Relaxed structures: AuSnInSe3

Films of AuSnInSe3 were cut with (010) or (110) faces. Each has the bulk's composition, and bare surfaces. Indices refer to the conventional cell of the ordered crystal (Cmcm). The in-plane lattice was held at the bulk's, and all atoms relaxed.

AuSnInSe3 (Cmcm), relaxed in r2SCAN+D3(BJ)-ATM:
{"group": "Cmcm", "cell": {"a": 3.985, "b": 14.206, "c": 10.716}, "sites": [["Au", "4c", 0, 0.3385, 0.75], ["In", "4a", 0, 0, 0], ["Se", "4c", 0, 0.0523, 0.75], ["Se", "8f", 0, 0.3683, 0.5235], ["Sn", "4c", 0, 0.3104, 0.25]]}

The (010) surface of AuSnInSe3 (Cmcm), 13.9 Å film, relaxed in HSE06:
24
Lattice="10.7057 0 0 0 4.0004 0 0 0 25.2883" pbc="T T F"
Sn 8.029 0 6.281
Au 2.676 0 6.782
Se 0.276 0 7.103
Se 5.077 0 7.103
Se 8.029 2 8.121
In 0.048 2 8.955
In 5.305 2 8.955
Se 2.676 2 9.853
Se 5.619 0 10.822
Se 10.439 0 10.822
Au 8.029 0 11.28
Sn 2.676 0 11.768
Sn 8.029 2 13.521
Au 2.676 2 14.008
Se 0.266 2 14.466
Se 5.087 2 14.466
Se 8.029 0 15.435
In 5.401 0 16.333
In 10.658 0 16.333
Se 2.676 0 17.168
Se 5.629 2 18.185
Se 10.43 2 18.185
Au 8.029 2 18.507
Sn 2.676 2 19.008

The (010) surface of AuSnInSe3 (Cmcm), 13.9 Å film, relaxed in PBEsol:
24
Lattice="10.6797 0 0 0 3.9872 0 0 0 25.2883" pbc="T T F"
Sn 8.01 0 6.475
Au 2.67 0 7
Se 0.272 0 7.233
Se 5.068 0 7.233
Se 8.01 1.994 8.337
In 0.056 1.994 9.084
In 5.284 1.994 9.084
Se 2.67 1.994 9.918
Se 5.591 0 10.955
Se 10.428 0 10.955
Au 8.01 0 11.362
Sn 2.67 0 11.87
Sn 8.01 1.994 13.418
Au 2.67 1.994 13.927
Se 0.251 1.994 14.333
Se 5.088 1.994 14.333
Se 8.01 0 15.37
In 5.396 0 16.204
In 10.624 0 16.204
Se 2.67 0 16.951
Se 5.612 1.994 18.055
Se 10.408 1.994 18.055
Au 8.01 1.994 18.289
Sn 2.67 1.994 18.813

The (010) surface of AuSnInSe3 (Cmcm), 13.9 Å film, relaxed in r2SCAN:
24
Lattice="10.7322 0 0 0 4.0102 0 0 0 25.2883" pbc="T T F"
Sn 8.049 0 6.355
Au 2.683 0 6.861
Se 0.282 0 7.147
Se 5.085 0 7.147
Se 8.049 2.005 8.205
In 0.056 2.005 9.005
In 5.31 2.005 9.005
Se 2.683 2.005 9.878
Se 5.632 0 10.882
Se 10.466 0 10.882
Au 8.049 0 11.339
Sn 2.683 0 11.818
Sn 8.049 2.005 13.47
Au 2.683 2.005 13.949
Se 0.266 2.005 14.406
Se 5.1 2.005 14.406
Se 8.049 0 15.41
In 5.422 0 16.283
In 10.676 0 16.283
Se 2.683 0 17.083
Se 5.648 2.005 18.141
Se 10.451 2.005 18.141
Au 8.049 2.005 18.428
Sn 2.683 2.005 18.933

The (010) surface of AuSnInSe3 (Cmcm), 13.9 Å film, relaxed in r2SCAN+D3(BJ)-ATM:
24
Lattice="10.7159 0 0 0 3.9853 0 0 0 25.2883" pbc="T T F"
Sn 8.037 0 6.395
Au 2.679 0 6.905
Se 0.281 0 7.184
Se 5.077 0 7.184
Se 8.037 1.993 8.258
In 0.054 1.993 9.043
In 5.304 1.993 9.043
Se 2.679 1.993 9.889
Se 5.617 0 10.919
Se 10.457 0 10.919
Au 8.037 0 11.353
Sn 2.679 0 11.829
Sn 8.037 1.993 13.46
Au 2.679 1.993 13.936
Se 0.259 1.993 14.37
Se 5.099 1.993 14.37
Se 8.037 0 15.4
In 5.412 0 16.245
In 10.662 0 16.245
Se 2.679 0 17.03
Se 5.639 1.993 18.104
Se 10.435 1.993 18.104
Au 8.037 1.993 18.383
Sn 2.679 1.993 18.893

The (110) surface of AuSnInSe3 (Cmcm), 11.5 Å film, relaxed in HSE06:
36
Lattice="10.7057 0 0 0 7.5769 0 0 0 23.4638" pbc="T T F"
Se 5.592 6.734 6.359
Se 10.467 6.734 6.359
Au 8.029 6.337 6.543
Sn 2.676 5.779 6.834
Se 8.029 2.214 7.438
Se 2.676 0.51 8.096
In 5.673 1.045 8.087
In 10.386 1.045 8.087
Sn 8.029 4.481 8.852
Au 2.676 3.862 8.99
Se 0.26 3.476 9.133
Se 5.093 3.476 9.133
Sn 2.676 6.775 10.501
Au 8.029 7.015 10.532
Se 5.629 7.496 10.496
Se 10.43 7.496 10.496
Se 8.029 3.101 11.48
In 0 2.297 11.732
In 5.353 2.297 11.732
Se 2.676 1.492 11.983
Au 2.676 5.155 12.932
Se 0.276 4.675 12.968
Se 5.077 4.675 12.968
Sn 8.029 5.396 12.963
Se 5.613 1.117 14.331
Se 10.446 1.117 14.331
Au 8.029 0.732 14.473
Sn 2.676 0.113 14.611
In 0.32 3.549 15.377
In 5.033 3.549 15.377
Se 8.029 4.083 15.368
Se 2.676 2.38 16.025
Sn 8.029 6.391 16.63
Au 2.676 5.834 16.92
Se 0.239 5.437 17.104
Se 5.114 5.437 17.104

The (110) surface of AuSnInSe3 (Cmcm), 11.5 Å film, relaxed in PBEsol:
36
Lattice="10.6797 0 0 0 7.2856 0 0 0 23.4638" pbc="T T F"
Se 5.584 6.352 6.364
Se 10.436 6.352 6.364
Au 8.01 5.991 6.635
Sn 2.67 5.422 6.87
Se 8.01 2.034 7.476
Se 2.67 0.506 8.056
In 5.618 0.932 8.125
In 10.402 0.932 8.125
Sn 8.01 4.323 8.88
Au 2.67 3.758 9.116
Se 0.24 3.385 9.156
Se 5.1 3.385 9.156
Sn 2.67 6.428 10.47
Au 8.01 6.662 10.514
Se 5.592 7.086 10.527
Se 10.427 7.086 10.527
Se 8.01 2.912 11.546
In 0 2.209 11.732
In 5.34 2.209 11.732
Se 2.67 1.505 11.918
Se 0.253 4.617 12.937
Se 5.087 4.617 12.937
Au 2.67 5.041 12.95
Sn 8.01 5.275 12.994
Au 8.01 0.659 14.348
Se 5.58 1.032 14.308
Se 10.44 1.032 14.308
Sn 2.67 0.094 14.584
In 0.278 3.486 15.338
In 5.062 3.486 15.338
Se 8.01 3.911 15.408
Se 2.67 2.383 15.987
Sn 8.01 6.28 16.593
Au 2.67 5.712 16.829
Se 0.244 5.35 17.1
Se 5.096 5.35 17.1

The (110) surface of AuSnInSe3 (Cmcm), 11.5 Å film, relaxed in r2SCAN:
36
Lattice="10.7322 0 0 0 7.467 0 0 0 23.4638" pbc="T T F"
Se 5.617 6.576 6.344
Se 10.481 6.576 6.344
Au 8.049 6.178 6.592
Sn 2.683 5.622 6.829
Se 8.049 2.148 7.433
Se 2.683 0.498 8.055
In 5.662 1.008 8.079
In 10.436 1.008 8.079
Sn 8.049 4.44 8.831
Au 2.683 3.86 9.033
Se 0.256 3.46 9.132
Se 5.11 3.46 9.132
Sn 2.683 6.648 10.493
Au 8.049 6.854 10.518
Se 5.638 7.338 10.491
Se 10.46 7.338 10.491
Se 8.049 3.012 11.523
In 0 2.263 11.732
In 5.366 2.263 11.732
Se 2.683 1.515 11.941
Au 2.683 5.14 12.946
Se 0.272 4.656 12.973
Se 5.094 4.656 12.973
Sn 8.049 5.346 12.971
Se 5.622 1.067 14.332
Se 10.476 1.067 14.332
Au 8.049 0.667 14.431
Sn 2.683 0.087 14.633
In 0.296 3.519 15.385
In 5.07 3.519 15.385
Se 8.049 4.029 15.408
Se 2.683 2.379 16.031
Sn 8.049 6.372 16.634
Au 2.683 5.816 16.871
Se 0.251 5.418 17.12
Se 5.115 5.418 17.12

The (110) surface of AuSnInSe3 (Cmcm), 11.5 Å film, relaxed in r2SCAN+D3(BJ)-ATM:
36
Lattice="10.7159 0 0 0 7.3779 0 0 0 23.4638" pbc="T T F"
Se 5.609 6.474 6.356
Se 10.465 6.474 6.356
Au 8.037 6.08 6.615
Sn 2.679 5.519 6.843
Se 8.037 2.108 7.454
Se 2.679 0.495 8.055
In 5.643 0.987 8.096
In 10.431 0.987 8.096
Sn 8.037 4.385 8.859
Se 0.249 3.434 9.15
Se 5.109 3.434 9.15
Au 2.679 3.826 9.091
Sn 2.679 6.565 10.494
Au 8.037 6.769 10.524
Se 5.62 7.226 10.5
Se 10.454 7.226 10.5
Se 8.037 2.944 11.537
In 0 2.237 11.732
In 5.358 2.237 11.732
Se 2.679 1.529 11.927
Au 2.679 5.082 12.94
Se 0.262 4.625 12.964
Se 5.096 4.625 12.964
Sn 8.037 5.286 12.97
Se 5.607 1.039 14.314
Se 10.467 1.039 14.314
Au 8.037 0.647 14.373
Sn 2.679 0.088 14.604
In 0.285 3.486 15.368
In 5.073 3.486 15.368
Se 8.037 3.978 15.409
Se 2.679 2.365 16.01
Sn 8.037 6.332 16.621
Au 2.679 5.771 16.849
Se 0.251 5.377 17.108
Se 5.107 5.377 17.108
